Relaxed structures: IrCu5

Hydrostatic pressure was applied to IrCu5. The atoms and the lattice relaxed at each pressure.

IrCu5 (R-3m), unstable to distortion according to a learned potential, relaxed in PBEsol (GPAW):
{"group": "R-3m", "cell": {"a": 4.299, "c": 14.551}, "sites": [["Cu", "3b", 0, 0, 0.5], ["Cu", "6c", 0, 0, 0.1742], ["Cu", "6c", 0, 0, 0.3384], ["Ir", "3a", 0, 0, 0]]}

IrCu5 (R-3m), at 1.5 GPa, relaxed in PBEsol (GPAW):
{"group": "R-3m", "cell": {"a": 4.287, "c": 14.501}, "sites": [["Cu", "3b", 0, 0, 0.5], ["Cu", "6c", 0, 0, 0.1746], ["Cu", "6c", 0, 0, 0.3386], ["Ir", "3a", 0, 0, 0]]}

IrCu5 (R-3m), at 3 GPa, relaxed in PBEsol (GPAW):
{"group": "R-3m", "cell": {"a": 4.275, "c": 14.454}, "sites": [["Cu", "3b", 0, 0, 0.5], ["Cu", "6c", 0, 0, 0.175], ["Cu", "6c", 0, 0, 0.3388], ["Ir", "3a", 0, 0, 0]]}

IrCu5 (R-3m), at 6 GPa, relaxed in PBEsol (GPAW):
{"group": "R-3m", "cell": {"a": 4.253, "c": 14.366}, "sites": [["Cu", "3b", 0, 0, 0.5], ["Cu", "6c", 0, 0, 0.1756], ["Cu", "6c", 0, 0, 0.3393], ["Ir", "3a", 0, 0, 0]]}
